Relaxed structures: TiAlRu

In TiAlRu, every Ti atom was replaced by Nb or Ta. Each began in the structure of TiAlRu, and the atoms and the lattice relaxed within its symmetry.

TiAlRu (Pmma), relaxed in r2SCAN (our DFT code):
{"group": "Pmma", "cell": {"a": 12.194, "b": 3.853, "c": 7.667}, "sites": [["Al", "2e", 0.25, 0, 0.8692], ["Al", "2f", 0.25, 0.5, 0.1491], ["Al", "4j", 0.0867, 0.5, 0.863], ["Ru", "2e", 0.25, 0, 0.37], ["Ru", "2f", 0.25, 0.5, 0.6232], ["Ru", "4j", 0.08, 0.5, 0.3707], ["Ti", "4i", 0.0863, 0, 0.1487], ["Ti", "4i", 0.1021, 0, 0.5981]]}

TiAlRu (Pmma), relaxed in PBEsol (our DFT code):
{"group": "Pmma", "cell": {"a": 12.112, "b": 3.843, "c": 7.626}, "sites": [["Al", "2e", 0.25, 0, 0.8694], ["Al", "2f", 0.25, 0.5, 0.1499], ["Al", "4j", 0.0855, 0.5, 0.863], ["Ru", "2e", 0.25, 0, 0.3725], ["Ru", "2f", 0.25, 0.5, 0.6246], ["Ru", "4j", 0.0805, 0.5, 0.3723], ["Ti", "4i", 0.0863, 0, 0.1495], ["Ti", "4i", 0.101, 0, 0.5997]]}

TiAlRu (Pmma), relaxed in r2SCAN+D3(BJ)-ATM (our DFT code):
{"group": "Pmma", "cell": {"a": 12.154, "b": 3.847, "c": 7.628}, "sites": [["Al", "2e", 0.25, 0, 0.87], ["Al", "2f", 0.25, 0.5, 0.1478], ["Al", "4j", 0.0867, 0.5, 0.8636], ["Ru", "2e", 0.25, 0, 0.3697], ["Ru", "2f", 0.25, 0.5, 0.6243], ["Ru", "4j", 0.08, 0.5, 0.3706], ["Ti", "4i", 0.086, 0, 0.1479], ["Ti", "4i", 0.1019, 0, 0.5988]]}

TiAlRu (Pmma), relaxed in SCAN+rVV10 (VASP):
{"group": "Pmma", "cell": {"a": 12.169, "b": 3.858, "c": 7.586}, "sites": [["Al", "2e", 0.25, 0, 0.8677], ["Al", "2f", 0.25, 0.5, 0.1542], ["Al", "4j", 0.0861, 0.5, 0.8616], ["Ru", "2e", 0.25, 0, 0.3724], ["Ru", "2f", 0.25, 0.5, 0.626], ["Ru", "4j", 0.0806, 0.5, 0.3708], ["Ti", "4i", 0.0863, 0, 0.1475], ["Ti", "4i", 0.1, 0, 0.5991]]}

TiAlRu (Pmma), relaxed in HSE06 (our DFT code):
{"group": "Pmma", "cell": {"a": 12.201, "b": 3.832, "c": 7.676}, "sites": [["Al", "2e", 0.25, 0, 0.8659], ["Al", "2f", 0.25, 0.5, 0.1532], ["Al", "4j", 0.0862, 0.5, 0.8595], ["Ru", "2e", 0.25, 0, 0.3695], ["Ru", "2f", 0.25, 0.5, 0.6222], ["Ru", "4j", 0.0802, 0.5, 0.3699], ["Ti", "4i", 0.0867, 0, 0.151], ["Ti", "4i", 0.1034, 0, 0.5942]]}

NbAlRu (Pmma), relaxed in PBEsol (our DFT code):
{"group": "Pmma", "cell": {"a": 12.154, "b": 3.944, "c": 7.64}, "sites": [["Al", "2e", 0.25, 0, 0.8652], ["Al", "2f", 0.25, 0.5, 0.153], ["Al", "4j", 0.0851, 0.5, 0.8621], ["Nb", "4i", 0.0882, 0, 0.1293], ["Nb", "4i", 0.0913, 0, 0.6092], ["Ru", "2e", 0.25, 0, 0.3822], ["Ru", "2f", 0.25, 0.5, 0.6184], ["Ru", "4j", 0.0839, 0.5, 0.3722]]}

NbAlRu (Pmma), relaxed in r2SCAN+D3(BJ)-ATM (our DFT code):
{"group": "Pmma", "cell": {"a": 12.197, "b": 3.949, "c": 7.652}, "sites": [["Al", "2e", 0.25, 0, 0.867], ["Al", "2f", 0.25, 0.5, 0.1524], ["Al", "4j", 0.0862, 0.5, 0.863], ["Nb", "4i", 0.0881, 0, 0.129], ["Nb", "4i", 0.0925, 0, 0.6093], ["Ru", "2e", 0.25, 0, 0.3809], ["Ru", "2f", 0.25, 0.5, 0.6193], ["Ru", "4j", 0.0833, 0.5, 0.371]]}

NbAlRu (Pmma), relaxed in SCAN+rVV10 (VASP):
{"group": "Pmma", "cell": {"a": 12.193, "b": 3.949, "c": 7.62}, "sites": [["Al", "2e", 0.25, 0, 0.8641], ["Al", "2f", 0.25, 0.5, 0.1563], ["Al", "4j", 0.086, 0.5, 0.8602], ["Nb", "4i", 0.0881, 0, 0.1275], ["Nb", "4i", 0.0924, 0, 0.6074], ["Ru", "2e", 0.25, 0, 0.3777], ["Ru", "2f", 0.25, 0.5, 0.6175], ["Ru", "4j", 0.083, 0.5, 0.3697]]}

TaAlRu (Pmma), relaxed in PBEsol (our DFT code):
{"group": "Pmma", "cell": {"a": 12.134, "b": 3.929, "c": 7.685}, "sites": [["Al", "2e", 0.25, 0, 0.8698], ["Al", "2f", 0.25, 0.5, 0.1551], ["Al", "4j", 0.0859, 0.5, 0.8642], ["Ru", "2e", 0.25, 0, 0.3791], ["Ru", "2f", 0.25, 0.5, 0.6205], ["Ru", "4j", 0.0821, 0.5, 0.3709], ["Ta", "4i", 0.0869, 0, 0.1321], ["Ta", "4i", 0.0935, 0, 0.6094]]}

TaAlRu (Pmma), relaxed in r2SCAN+D3(BJ)-ATM (our DFT code):
{"group": "Pmma", "cell": {"a": 12.164, "b": 3.93, "c": 7.696}, "sites": [["Al", "2e", 0.25, 0, 0.8715], ["Al", "2f", 0.25, 0.5, 0.1548], ["Al", "4j", 0.0867, 0.5, 0.8651], ["Ru", "2e", 0.25, 0, 0.3785], ["Ru", "2f", 0.25, 0.5, 0.6211], ["Ru", "4j", 0.0815, 0.5, 0.37], ["Ta", "4i", 0.0869, 0, 0.1316], ["Ta", "4i", 0.0944, 0, 0.6097]]}

TaAlRu (Pmma), relaxed in SCAN+rVV10 (VASP):
{"group": "Pmma", "cell": {"a": 12.165, "b": 3.927, "c": 7.627}, "sites": [["Al", "2e", 0.25, 0, 0.871], ["Al", "2f", 0.25, 0.5, 0.1575], ["Al", "4j", 0.0869, 0.5, 0.8638], ["Ru", "2e", 0.25, 0, 0.3767], ["Ru", "2f", 0.25, 0.5, 0.6216], ["Ru", "4j", 0.0816, 0.5, 0.369], ["Ta", "4i", 0.0854, 0, 0.1322], ["Ta", "4i", 0.0942, 0, 0.6079]]}

TaAlRu (Pmma), relaxed in HSE06 (our DFT code):
{"group": "Pmma", "cell": {"a": 12.204, "b": 3.933, "c": 7.706}, "sites": [["Al", "2e", 0.25, 0, 0.8722], ["Al", "2f", 0.25, 0.5, 0.1616], ["Al", "4j", 0.0866, 0.5, 0.8628], ["Ru", "2e", 0.25, 0, 0.3778], ["Ru", "2f", 0.25, 0.5, 0.6193], ["Ru", "4j", 0.0808, 0.5, 0.3691], ["Ta", "4i", 0.0867, 0, 0.1339], ["Ta", "4i", 0.0966, 0, 0.6062]]}
